Computed properties of TiZrSn2P2 (P4mm)

TiZrSn2P2 was built from HfZrSn2Sb2 (P4mm) by replacing Hf by Ti, then replacing Sb by P.

The DFT code relaxed the cell in r2SCAN, with the DFT code's soft PAW datasets, plane waves to 500 eV, Gaussian smearing of 0.1 eV. A copy was also relaxed with the hybrid HSE06, PBEsol and the machine-learned potential PET-MAD-S 1.6.

Computing times, on virtual CPUs of a shared AMD EPYC server
Method | k-points | One run
r2SCAN | 10×10×5 | 47 s on 1 CPU
PBEsol | 10×10×5 | 29 s on 1 CPU
r2SCAN+D3(BJ)-ATM | 10×10×5 | 31 s on 1 CPU
HSE06 | 8×8×4 | 44 s on 4 CPUs
PET-MAD-S 1.6 | n/a | under 1 s on 1 CPU
PBEsol+DMFT (w2dynamics) | 10×10×4 | not given
One run is the wall time to compute the 6-atom cell from scratch, at fixed geometry with those k-points, plus any analysis of its bands, orbitals and charges, which differs between methods. DMFT's k-points and times are for primitive cells, which can have fewer atoms, and one run covers its bands and all the iterations of its loop.

A machine-learned potential finds that this structure, once disturbed, distorts and gains at least 327 meV per atom. The formation energy's elemental references include orthorhombic P. HSE06 tends to make a metal's bands too wide and its moments too large, so a GGA is often nearer to measurement. The density of states is a broadened average over interpolated bands, and can be 20% or more from the value at the Fermi level itself.

The crystal is tetragonal (P4mm). Its primitive cell in extended XYZ format, in Å:
6
Lattice="3.8404 0 0 0 3.8404 0 0 0 8.1245" pbc="T T T"
Zr 1.92 1.92 3.462
Sn 1.92 0 6.019
Sn 0 1.92 6.019
P 0 0 2.835
P 1.92 1.92 0.819
Ti 0 0 0.303

At 0 K, r2SCAN finds it unstable, with imaginary vibration at the zone centre (down to 57i cm⁻¹).

Property | r2SCAN | HSE06 | PBEsol | PET-MAD-S 1.6
Formation energy (eV/atom) | −0.421 | −0.404 | −0.446 | −0.468
Volume per atom (Å³) | 19.97 | 19.71 | 19.31 | 19.93
Density of states at E_F (states/eV per atom) | 0.48 | 0.38 | 0.50 | n/a
Highest phonon at Γ (cm⁻¹) | 300 | 321 | 300 | 299

It has no band gap in r2SCAN, and the states at the Fermi level are mainly P p, Ti d and Sn p. It has none in HSE06 either. Dynamical mean-field theory (PBEsol+DMFT in w2dynamics; U = 3.7 eV and J = 0.57 eV on Ti d; a static U of 2 eV on P p) describes the paramagnet at 600 K. Such results depend on U and J, and some true Mott insulators stay metals. The paramagnet is a Fermi liquid. It has a mass enhancement of 1.1 and no large unscreened d moment.